Relaxed structures: Y2Ni3PCl

In Y2Ni3PCl, every P atom was replaced by As or Sb. Each began in the structure of Y2Ni3PCl, and the atoms and the lattice relaxed within its symmetry.

Y2Ni3AsCl (R3m), held on the lattice of Y2Ni3PCl, relaxed in PBE (VASP):
{"group": "R3m", "cell": {"a": 5.334, "c": 15.034}, "sites": [["As", "3a", 0, 0, 0.2851], ["Cl", "3a", 0, 0, 0.7179], ["Ni", "9b", 0.0044, 0.5022, 0.5032], ["Y", "3a", 0, 0, 0.4882], ["Y", "3a", 0, 0, 0.9991]]}
